CdCu2O3 (P63mc)

CdCu2O3 was built from CdZn2O3 (P63mc; itself made from ZnO by substitution) by replacing Zn by Cu.

VASP relaxed the cell in PBEsol, with PBE PAW potentials (O, Cu, Cd), a 520 eV cutoff, Gaussian smearing of 0.1 eV. That geometry also served for r2SCAN (VASP). A copy was also relaxed with the machine-learned potential PET-OMat-S.

Computing times, on virtual CPUs of a shared server
Method | k-points | One run
PBEsol (VASP) | 11×11×2 | 4.1 min on 4 CPUs
r2SCAN (VASP) | 11×11×2 | 27 min on 8 CPUs
PET-OMat-S | n/a | under 1 s on 1 CPU
One run is the wall time to compute the 12-atom cell from scratch, at fixed geometry with those k-points, plus any analysis of its bands, orbitals and charges, which differs between methods.

The density of states is a broadened average over interpolated bands, and can be 20% or more from the value at the Fermi level itself. PBEsol often misses the gap of magnetic compounds like this one. The spins were started parallel, and another order may lie lower.

The crystal is hexagonal (P63mc). Its primitive cell in extended XYZ format, in Å:
12
Lattice="3.2555 0 0 -1.6277 2.8193 0 0 0 16.53" pbc="T T T"
O 1.628 0.94 4.56
O 0 1.88 2.057
O 1.628 0.94 10.322
O 0 1.88 7.815
O 1.628 0.94 16.08
O 0 1.88 12.825
Cu 1.628 0.94 2.651
Cu 0 1.88 0.113
Cu 1.628 0.94 8.378
Cu 0 1.88 10.916
Cd 0 1.88 5.62
Cd 1.628 0.94 13.885

Formation energy (eV/atom): PBEsol gives −0.577
Spin moment per atom (μB): PBEsol gives 0.14, r2SCAN gives 0.33
Volume per atom (Å³): PBEsol gives 12.64, PET-OMat-S gives 13.28
Bulk modulus (GPa): PET-OMat-S gives 110
Density of states within 0.4 eV of E_F (states/eV per atom): PBEsol gives 0.81, r2SCAN gives 0.58

It has no band gap in PBEsol, and the states at the Fermi level are mainly Cu d and O p.

At 0 K, PET-OMat-S finds no imaginary vibration in a supercell of 48 atoms.